Relaxed structures: NbO2

In NbO2, every Nb atom was replaced by Sn or Ta. Each began in the structure of NbO2, and the atoms and the lattice relaxed within its symmetry.

NbO2 (P21/c), relaxed in HSE06 (VASP):
{"group": "P2_1/c", "cell": {"a": 5.67, "b": 4.837, "c": 5.693, "beta": 117.01}, "sites": [["Nb", "4e", 0.2319, 0.0215, 0.2127], ["O", "4e", 0.1184, 0.7266, 0.3975], ["O", "4e", 0.4022, 0.2014, 0.6033]]}

NbO2 (P21/c), relaxed in PBEsol (VASP):
{"group": "P2_1/c", "cell": {"a": 5.654, "b": 4.814, "c": 5.639, "beta": 115.93}, "sites": [["Nb", "4e", 0.2301, 0.0245, 0.221], ["O", "4e", 0.1307, 0.7275, 0.4118], ["O", "4e", 0.407, 0.1949, 0.6142]]}

SnO2 (Pnnm), relaxed in HSE06 (VASP):
{"group": "Pnnm", "cell": {"a": 4.758, "b": 4.76, "c": 3.193}, "sites": [["O", "4g", 0.1941, 0.8063, 0], ["Sn", "2b", 0, 0, 0.5]]}

SnO2 (Pnnm), relaxed in PBEsol (VASP):
{"group": "Pnnm", "cell": {"a": 4.773, "b": 4.774, "c": 3.216}, "sites": [["O", "4g", 0.1939, 0.1936, 0], ["Sn", "2b", 0, 0, 0.5]]}

SnO2 (Pnnm), relaxed in r2SCAN (VASP):
{"group": "Pnnm", "cell": {"a": 4.766, "b": 4.767, "c": 3.208}, "sites": [["O", "4g", 0.1941, 0.8059, 0], ["Sn", "2b", 0, 0, 0.5]]}

TaO2 (P21/c), relaxed in HSE06 (VASP):
{"group": "P2_1/c", "cell": {"a": 5.685, "b": 4.859, "c": 5.702, "beta": 117.4}, "sites": [["O", "4e", 0.1205, 0.7281, 0.3982], ["O", "4e", 0.4031, 0.1997, 0.6034], ["Ta", "4e", 0.2325, 0.0194, 0.2168]]}

TaO2 (P21/c), relaxed in PBEsol (VASP):
{"group": "P2_1/c", "cell": {"a": 5.674, "b": 4.822, "c": 5.651, "beta": 116.32}, "sites": [["O", "4e", 0.1311, 0.7298, 0.4136], ["O", "4e", 0.4088, 0.1945, 0.6128], ["Ta", "4e", 0.2306, 0.0236, 0.224]]}
